Crystal record: Mg3Cd5Se2Te6 (R3m)

The starting structure is that of CdTe (F-43m), with 3/8 of the Cd replaced by Mg and 1/4 of the Te replaced by Se in one ordered arrangement.

The DFT code relaxed the cell in LDA, with the DFT code's soft PAW datasets, plane waves to 420 eV, Gaussian smearing of 0.02 eV. That geometry also served for the hybrid PBE0. A copy was also relaxed with the machine-learned potential PET-OMat-S.

Computing times, on virtual CPUs of a shared Intel Xeon (Granite Rapids) server
Method | k-points | One run
LDA | 7×7×1 | 3.5 min on 2 CPUs
r2SCAN+rVV10 | 7×7×1 | 2.9 min on 6 CPUs
PBE0 | 4×4×1 | 5.6 min on 6 CPUs
PET-OMat-S | n/a | under 1 s on 1 CPU
One run is the wall time to compute the 16-atom cell from scratch, at fixed geometry with those k-points, plus any analysis of its bands, orbitals and charges, which differs between methods.

Spin-orbit coupling is left out of the properties listed below, though the crystal holds Te.

data_Mg3Cd5Se2Te6
_symmetry_space_group_name_H-M 'R3m'
_symmetry_Int_Tables_number 160
_cell_length_a 4.447
_cell_length_b 4.447
_cell_length_c 87.029
_cell_angle_alpha 90
_cell_angle_beta 90
_cell_angle_gamma 120
loop_
_atom_site_label
_atom_site_fract_x
_atom_site_fract_y
_atom_site_fract_z
Mg1 0 0 0.004
Mg2 0 0 0.628
Mg3 0 0 0.1225
Se1 0 0 0.7162
Se2 0 0 0.3444
Cd1 0 0 0.2515
Cd2 0 0 0.875
Cd3 0 0 0.4985
Cd4 0 0 0.7461
Cd5 0 0 0.3745
Te1 0 0 0.9723
Te2 0 0 0.5963
Te3 0 0 0.2197
Te4 0 0 0.8432
Te5 0 0 0.4666
Te6 0 0 0.0908

Property | Method and value
Band gap (eV) | LDA gives 0.53, PBE0 gives 2.15
Formation energy (eV/atom) | LDA gives −0.592, PET-OMat-S gives −0.663
Volume per atom (Å³) | LDA gives 31.06, PET-OMat-S gives 33.87
Bulk modulus (GPa) | PET-OMat-S gives 36
Harmonic-mean electron mass (m_e) | LDA gives 0.116
Harmonic-mean hole mass (m_e) | LDA gives 0.25

In LDA the gap is direct; the valence edge is mainly Te p.

At 0 K, PET-OMat-S finds no imaginary vibration in a supercell of 64 atoms.